Relaxed structures: VSnSe4

In VSnSe4, every Se atom was replaced by S or Te. Each began in the structure of VSnSe4, and the atoms and the lattice relaxed within its symmetry.

VSnS4 (P-3m1), spin-polarized, unstable to distortion according to a learned potential, relaxed in PBE+D3(BJ) (VASP):
{"group": "P-3m1", "cell": {"a": 3.476, "c": 22.437}, "sites": [["S", "2d", "1/3", "2/3", 0.1755], ["S", "2d", "1/3", "2/3", 0.4348], ["S", "2d", "1/3", "2/3", 0.7029], ["S", "2d", "1/3", "2/3", 0.9429], ["Sn", "2c", 0, 0, 0.3659], ["V", "2c", 0, 0, 0.1166]]}

VSnS4 (P-3m1), held on the lattice of VSnSe4, spin-polarized, relaxed in PBE+D3(BJ) (VASP):
{"group": "P-3m1", "cell": {"a": 3.649, "c": 23.343}, "sites": [["S", "2d", "1/3", "2/3", 0.1653], ["S", "2d", "1/3", "2/3", 0.4228], ["S", "2d", "1/3", "2/3", 0.7052], ["S", "2d", "1/3", "2/3", 0.9418], ["Sn", "2c", 0, 0, 0.3587], ["V", "2c", 0, 0, 0.1125]]}
